In6Te4SeS (Cm)

This crystal was derived from In6Se5S (Cm; itself made from InSe by substitution) by replacing 80% of the Se by Te in an ordered pattern.

We optimised the atoms and lattice with plane-wave PBE+D3(BJ) in VASP, keeping the symmetry. We then ran the hybrid HSE06 (VASP) on the result. For comparison we relaxed it with the machine-learned potential SevenNet-l3i5+D3(BJ).

Computing times, on virtual CPUs of a shared server
Method | k-points | One run
PBE+D3(BJ) (VASP) | 6×6×2 | 3.3 min on 6 CPUs
r2SCAN (VASP) | 6×6×2 | 5.4 min on 8 CPUs
HSE06 (VASP) | 4×4×1 | 8.9 min on 12 CPUs
SevenNet-l3i5+D3(BJ) | n/a | under 1 s on 1 CPU
One run is the wall time to compute the 12-atom cell from scratch, at fixed geometry with those k-points, plus any analysis of its bands, orbitals and charges, which differs between methods.

The HSE06 k-mesh misses a band edge, which was reached by a step of 0.57 eV along the PBE+D3(BJ) bands. Spin-orbit coupling is left out of the properties listed below, though the crystal holds Te. The formation energy's elemental references include the S8 molecule.

The crystal is monoclinic (Cm). Its primitive cell in fractional coordinates:
a, b, c = 6.411, 6.411, 14.204 Å; α, β, γ = 108.72°, 108.72°, 39.29°
S 0.3445 0.3445 0.1119
Te 0.6519 0.6519 0.8791
Te 0.3467 0.3467 0.7917
Te 0.3477 0.3477 0.4612
Te 0.6528 0.6528 0.202
Se 0.6534 0.6534 0.5468
In 0.884 0.884 0.6704
In 0.1197 0.1197 0.003
In 0.8885 0.8885 0.3406
In 0.11 0.11 0.6495
In 0.8895 0.8895 0.0211
In 0.1114 0.1114 0.3228

Property | PBE+D3(BJ) | HSE06 | SevenNet-l3i5+D3(BJ)
Band gap (eV) | 0.41 | 0.93 | n/a
Formation energy (eV/atom) | −0.337 | n/a | −0.355
Volume per atom (Å³) | 28.96 | n/a | 29.12
Bulk modulus (GPa) | n/a | n/a | 25

In PBE+D3(BJ) the gap is indirect.

At 0 K, SevenNet-l3i5+D3(BJ) finds no imaginary vibration in a supercell of 48 atoms. Its PBE+D3(BJ) energy of mixing from In6Se5S and In6Te5S in the Cm structure is +6 meV/atom.